Relaxed structures: TiTaCu2

In TiTaCu2, every Ta atom was replaced by V, Nb, Mo or W. Each began in the structure of TiTaCu2, and the atoms and the lattice relaxed within its symmetry.

TiWCu2 (Pmm2), held on the lattice of TiTaCu2, relaxed in PBE (GPAW):
{"group": "Pmm2", "cell": {"a": 2.749, "b": 4.633, "c": 4.731}, "sites": [["Cu", "1b", 0, 0.5, 0.1765], ["Cu", "1d", 0.5, 0.5, 0.66], ["Ti", "1a", 0, 0, 0.8319], ["W", "1c", 0.5, 0, 0.3316]]}
